Crystal record: BaMg2PtSi (I4mm)

The starting structure is a calculated one from the Open Quantum Materials Database.

How was it computed?
We optimised the atoms and lattice with plane-wave r2SCAN in our DFT code, keeping the symmetry. For comparison we relaxed it with the hybrid HSE06 (our DFT code).

Computing times, on virtual CPUs of a shared AMD EPYC server
Method | k-points | One run
r2SCAN (our DFT code) | 9×9×9 | 50 s on 1 CPU
r2SCAN+rVV10 (VASP) | 9×9×9 | not given
r2SCAN-L (VASP) | 9×9×9 | not given
HSE06 (our DFT code) | 7×7×7 | 61 s on 4 CPUs
One run is the wall time to compute the 5-atom cell from scratch, at fixed geometry with those k-points, plus any analysis of its bands, orbitals and charges, which differs between methods.

The plasma energy is the unscreened one, from the bands' slopes on the Fermi surface, which was sampled on a fine grid of its own, and not on the k-mesh. It is not the plasmon's energy, which is shifted by transitions between bands. Among metals that have been measured, Drude fits to optical data mostly come within 10% of such values for simple and noble metals. They are up to about 40% lower for transition metals and their compounds, and lower still for strongly correlated ones. The mean over directions is a root mean square, and can be far from the value in any one direction: here the values in the basal plane and along c differ by a factor of up to 1.9. Spin-orbit coupling can matter with Pt: in tests on metals with 5d elements, it lowered the plasma energy by 5% typically and 17% at most. The resistivity is only the part that phonons cause in a perfect, ordered crystal, by the Boltzmann equation with harmonic phonons and no thermal expansion. In tests, half of 74 compounds measured 1.1 to 2 times r2SCAN's value, or 1.2 to 2.1 times PBEsol's, in part from their defects. A quarter measured more, carbides often several times as much, and a few about a third less than was computed. Spin-orbit coupling is left out, and can matter with Pt: in tests with Ta, W, Re, Ir and Pt, leaving it out put the resistivity 4 to 36% low. The mean over directions is the inverse of the mean conductivity, and is near a polycrystal's value. HSE06 tends to make a metal's bands too wide and its moments too large, so a GGA is often nearer to measurement.

Where are the atoms?
The crystal is tetragonal, I4mm (No. 107), with a = 4.573 Å, c = 11.204 Å. Its sites are Mg 4b (0, 1/2, 0.2533); Si 2a (0, 0, 0.3948); Ba 2a (0, 0, 0.0005); Pt 2a (0, 0, 0.6119).

What does the calculation predict?
Property | Method and value
Formation energy (eV/atom) | r2SCAN gives −0.621, HSE06 gives −0.615
Volume per atom (Å³) | r2SCAN gives 23.43, HSE06 gives 23.46
Resistivity from phonons at 300 K (mean over directions), in μΩ cm | r2SCAN gives 21.2
Drude plasma energy (mean over directions), in eV | r2SCAN gives 3.95

It has no band gap in r2SCAN. It has none in HSE06 either.

What is known of its stability?
At 0 K, r2SCAN finds no imaginary vibration in a supercell of 135 atoms.